Sr3MnSb2O9 (P63/mmc)

The starting structure is that of Ba3MgSb2O9 (P63/mmc), with Mg replaced by Mn, and Ba replaced by Sr.

Method
VASP relaxed the atoms and the lattice in PBE+U, with PBE PAW potentials (O, Mn_pv, Sr_sv, Sb), a 520 eV cutoff, Gaussian smearing of 0.05 eV, U = 3.9 eV on Mn d and 5×5×2 k-points along the computed cell's own vectors. r2SCAN was run once at that geometry, with no U, from the same starting spins. The spins are collinear and spin–orbit coupling is left out, so no moment has an orbital part. An atom's moment is the part within a sphere round it, so the atoms' moments needn't add up to the cell's. In a test, such moments on V to Ni lay typically 0.2 to 0.4 μB from measured ordered moments. In a test, a search of spin orders like the one below ended with antiparallel spins for three in four known antiferromagnets, and with parallel ones for seven in eight ferromagnets.

Computing times, on virtual CPUs of a shared Intel Xeon server
Method | k-points | Work | Runs | Total CPU time
PBE+U (VASP) | 5×5×2 | 1 cell of 30 atoms, relaxed | 3 | 94 min
r2SCAN (VASP) | 5×5×2 | 1 cell of 30 atoms, fixed geometry | 1 | 67 min
A total includes any relaxation, mostly from another method's geometry, and further runs for band edges, spin states, other properties or references, whose cells and meshes can differ.

A machine-learned potential finds that the relaxed structure, once disturbed, distorts and gains about 51 meV per atom or more. The PBE+U formation energy is against the pure elements, each relaxed by the same method but with no U on Mn. It includes the fitted corrections of Wang et al. (2021) that the Materials Project uses: −0.687 eV for each O and −1.668 eV for each Mn. In a test on known compounds, such values lay typically 0.05 eV per atom from measured enthalpies, and over 0.18 in one case of ten. It doesn't show whether the crystal is stable against other compounds.

Results
Net spin moment of the 30-atom cell: PBE+U gives 10.00 μB, r2SCAN gives 9.99 μB
Formation energy: PBE+U gives −2.517 eV/atom
Volume: PBE+U gives 14.39 Å³ per atom

In PBE+U the state given has parallel spins, and a gap at the computed k-points. Its spins started with sizes of 5 μB on Mn. The crystal was first relaxed from a start with parallel spins, and one other pattern of signs was then tried at that geometry. The first state is the one given. The other had antiparallel spins that cancel, and lay within 1 meV per atom of Mn of it, above or below. So small a difference leaves the true order open. The relaxation kept the symmetry of the atoms and their starting spins. Any distortions of under 0.02 Å were then averaged out.

Structure
The crystal is hexagonal (P63/mmc). Its 30-atom cell in fractional coordinates:
a, b, c = 5.82, 5.82, 14.716 Å; α, β, γ = 90°, 90°, 120°
O 0.8318 0.6636 0.586
O 0.3364 0.1682 0.586
O 0.8318 0.1682 0.586
O 0.1682 0.8318 0.086
O 0.6636 0.8318 0.414
O 0.1682 0.3364 0.086
O 0.6636 0.8318 0.086
O 0.8318 0.6636 0.914
O 0.8318 0.1682 0.914
O 0.1682 0.8318 0.414
O 0.1682 0.3364 0.414
O 0.3364 0.1682 0.914
O 0.9725 0.4862 0.75
O 0.4862 0.9725 0.25
O 0.4862 0.5138 0.25
O 0.5138 0.4862 0.75
O 0.5138 0.0275 0.75
O 0.0275 0.5138 0.25
Mn 0 0 0.5
Mn 0 0 0
Sr 0.6667 0.3333 0.086
Sr 0.3333 0.6667 0.586
Sr 0.3333 0.6667 0.914
Sr 0.6667 0.3333 0.414
Sr 0 0 0.25
Sr 0 0 0.75
Sb 0.3333 0.6667 0.1536
Sb 0.6667 0.3333 0.6536
Sb 0.3333 0.6667 0.3464
Sb 0.6667 0.3333 0.8464

Spin moments in μB, in the same order of atoms:
PBE+U: 0.02 0.02 0.02 0.02 0.02 0.02 0.02 0.02 0.02 0.02 0.02 0.02 0.01 0.01 0.01 0.01 0.01 0.01 4.56 4.56 0.00 0.00 0.00 0.00 0.00 0.00 0.04 0.04 0.04 0.04
r2SCAN: 0.03 0.03 0.03 0.03 0.03 0.03 0.03 0.03 0.03 0.03 0.03 0.03 0.02 0.02 0.02 0.02 0.02 0.02 4.46 4.46 0.00 0.00 0.00 0.00 0.00 0.00 0.05 0.05 0.05 0.05